Relaxed structures: SnGe3O8

In SnGe3O8, every Sn atom was replaced by Hf or Pb. Each began in the structure of SnGe3O8, and the atoms and the lattice relaxed within its symmetry.

SnGe3O8 (Cmmm), relaxed in LDA (GPAW):
{"group": "Cmmm", "cell": {"a": 6.283, "b": 6.362, "c": 5.911}, "sites": [["Ge", "2d", 0, 0, 0.5], ["Ge", "4l", 0, 0.5, 0.2564], ["O", "4i", 0, 0.3175, 0], ["O", "4j", 0, 0.3049, 0.5], ["O", "8o", 0.1999, 0, 0.2649], ["Sn", "2a", 0, 0, 0]]}

HfGe3O8 (Cmmm), relaxed in LDA (GPAW):
{"group": "Cmmm", "cell": {"a": 6.303, "b": 6.417, "c": 5.931}, "sites": [["Ge", "2d", 0, 0, 0.5], ["Ge", "4l", 0, 0.5, 0.2572], ["Hf", "2a", 0, 0, 0], ["O", "4i", 0, 0.3183, 0], ["O", "4j", 0, 0.3037, 0.5], ["O", "8o", 0.2014, 0, 0.2666]]}

PbGe3O8 (Cmmm), relaxed in r2SCAN (VASP):
{"group": "Cmmm", "cell": {"a": 6.361, "b": 6.517, "c": 6.044}, "sites": [["Ge", "2d", 0, 0, 0.5], ["Ge", "4l", 0, 0.5, 0.2608], ["O", "4i", 0, 0.3257, 0], ["O", "4j", 0, 0.305, 0.5], ["O", "8o", 0.2036, 0, 0.276], ["Pb", "2a", 0, 0, 0]]}

PbGe3O8 (Cmmm), relaxed in LDA (GPAW):
{"group": "Cmmm", "cell": {"a": 6.327, "b": 6.461, "c": 6.016}, "sites": [["Ge", "2d", 0, 0, 0.5], ["Ge", "4l", 0, 0.5, 0.2602], ["O", "4i", 0, 0.325, 0], ["O", "4j", 0, 0.3048, 0.5], ["O", "8o", 0.2031, 0, 0.2745], ["Pb", "2a", 0, 0, 0]]}

PbGe3O8 (Cmmm), held on the lattice of SnGe3O8, relaxed in r2SCAN (VASP):
{"group": "Cmmm", "cell": {"a": 6.318, "b": 6.412, "c": 5.936}, "sites": [["Ge", "2d", 0, 0, 0.5], ["Ge", "4l", 0, 0.5, 0.2603], ["O", "4i", 0, 0.325, 0], ["O", "4j", 0, 0.3033, 0.5], ["O", "8o", 0.205, 0, 0.2759], ["Pb", "2a", 0, 0, 0]]}

PbGe3O8 (Cmmm), held on the lattice of SnGe3O8, relaxed in PBEsol (Quantum ESPRESSO):
{"group": "Cmmm", "cell": {"a": 6.34, "b": 6.43, "c": 5.949}, "sites": [["Ge", "2d", 0, 0, 0.5], ["Ge", "4l", 0, 0.5, 0.2601], ["O", "4i", 0, 0.3249, 0], ["O", "4j", 0, 0.304, 0.5], ["O", "8o", 0.2043, 0, 0.2754], ["Pb", "2a", 0, 0, 0]]}

PbGe3O8 (Cmmm), held on the lattice of SnGe3O8, relaxed in LDA (GPAW):
{"group": "Cmmm", "cell": {"a": 6.283, "b": 6.362, "c": 5.911}, "sites": [["Ge", "2d", 0, 0, 0.5], ["Ge", "4l", 0, 0.5, 0.2599], ["O", "4i", 0, 0.3242, 0], ["O", "4j", 0, 0.3032, 0.5], ["O", "8o", 0.2044, 0, 0.2744], ["Pb", "2a", 0, 0, 0]]}
